Relaxed structures: Ge3SiO8

A uniaxial stress strained Ge3SiO8 along [100]. Positive strain is tensile. Indices refer to the conventional cell of the ordered crystal (C2/m). On the tetragonal axes of the simpler crystal in which Si and Ge aren't told apart, [100] is of the type <100>. The atoms and the rest of the lattice relaxed, so that the only stress is the imposed one.

Ge3SiO8 (C2/m), -0.8% uniaxial strain along [100], relaxed in PBEsol (ABINIT):
{"group": "C2/m", "cell": {"a": 8.639, "b": 5.673, "c": 4.387, "beta": 90.21}, "sites": [["Ge", "2a", 0, 0, 0], ["Ge", "4f", 0.25, 0.25, 0.5], ["O", "4i", 0.1472, 0, 0.3169], ["O", "4i", 0.1503, 0.5, 0.2949], ["O", "8j", 0.0965, 0.2624, 0.814], ["Si", "2b", 0, 0.5, 0]]}

Ge3SiO8 (C2/m), -1.6% uniaxial strain along [100], relaxed in PBEsol (ABINIT):
{"group": "C2/m", "cell": {"a": 8.57, "b": 5.68, "c": 4.404, "beta": 90.21}, "sites": [["Ge", "2a", 0, 0, 0], ["Ge", "4f", 0.25, 0.25, 0.5], ["O", "4i", 0.1457, 0, 0.3193], ["O", "4i", 0.1492, 0.5, 0.2969], ["O", "8j", 0.0978, 0.2624, 0.8162], ["Si", "2b", 0, 0.5, 0]]}

Ge3SiO8 (C2/m), -2.4% uniaxial strain along [100], relaxed in PBEsol (ABINIT):
{"group": "C2/m", "cell": {"a": 8.5, "b": 5.685, "c": 4.42, "beta": 90.21}, "sites": [["Ge", "2a", 0, 0, 0], ["Ge", "4f", 0.25, 0.25, 0.5], ["O", "4i", 0.1443, 0, 0.3215], ["O", "4i", 0.1479, 0.5, 0.299], ["O", "8j", 0.0992, 0.2624, 0.8184], ["Si", "2b", 0, 0.5, 0]]}

Ge3SiO8 (C2/m), -2.4% uniaxial strain along [100], other dimensions held, relaxed in PBEsol (ABINIT):
{"group": "C2/m", "cell": {"a": 8.5, "b": 5.667, "c": 4.37, "beta": 90.19}, "sites": [["Ge", "2a", 0, 0, 0], ["Ge", "4f", 0.25, 0.25, 0.5], ["O", "4i", 0.145, 0, 0.3196], ["O", "4i", 0.1486, 0.5, 0.2968], ["O", "8j", 0.0985, 0.2624, 0.8161], ["Si", "2b", 0, 0.5, 0]]}
